Relaxed structures: SnGe2Te3

The Ge and Sn atoms of SnGe2Te3 were arranged in different patterns on the sites that they share. All patterns used one cell of 12 atoms with 6 of these sites, and the atoms and the lattice relaxed.

SnGe2Te3 (P1), relaxed in PBEsol (GPAW):
12
Lattice="7.0703 -2.133 -0.2406 -2.4114 4.2621 5.5962 -2.4052 -4.2484 5.5885" pbc="T T T"
Sn 3.971 -0.006 1.752
Te -1.06 0.009 3.057
Ge 0.874 -2.131 3.644
Te 2.769 -4.245 4.634
Te 2.765 0.01 4.638
Ge -2.353 0 5.56
Te -0.553 -2.116 6.601
Te -0.557 2.139 6.605
Sn 1.563 0.001 7.344
Te -3.469 0.016 8.649
Ge -1.534 -2.125 9.237
Ge -4.761 0.006 11.152

SnGe2Te3 (P1), P1 order with 56% unlike pairs, relaxed in PBEsol (GPAW):
12
Lattice="7.0771 -2.1346 -0.2101 -2.3418 4.2671 5.5817 -2.3348 -4.2472 5.5696" pbc="T T T"
Te -1.062 0.034 2.924
Sn 0.893 -2.129 3.664
Te 3.001 -4.313 4.565
Te 2.923 0.069 4.715
Ge 4.754 -2.128 5.28
Te -0.282 2.047 6.457
Te -0.347 -2.022 6.594
Ge 1.574 0.008 7.247
Sn 1.607 -4.252 7.259
Te -3.405 -0.006 8.504
Ge -1.564 -2.111 9.184
Ge -4.609 0.012 11.09

SnGe2Te3 (P1), P1 order with 50% unlike pairs, relaxed in PBEsol (GPAW):
12
Lattice="7.0589 -2.1313 -0.2224 -2.3468 4.2578 5.5754 -2.3441 -4.2585 5.577" pbc="T T T"
Te -1.094 0.118 2.928
Sn 0.833 -2.132 3.637
Te 2.945 0.03 4.563
Te 2.895 -4.282 4.702
Ge -2.311 0.011 5.497
Te -0.305 2.186 6.454
Te -0.367 -2.184 6.591
Ge 1.566 -4.263 7.236
Sn 1.628 -0.008 7.276
Te -3.427 -0.115 8.493
Ge -1.513 -2.136 9.2
Ge -4.62 -0.014 11.081
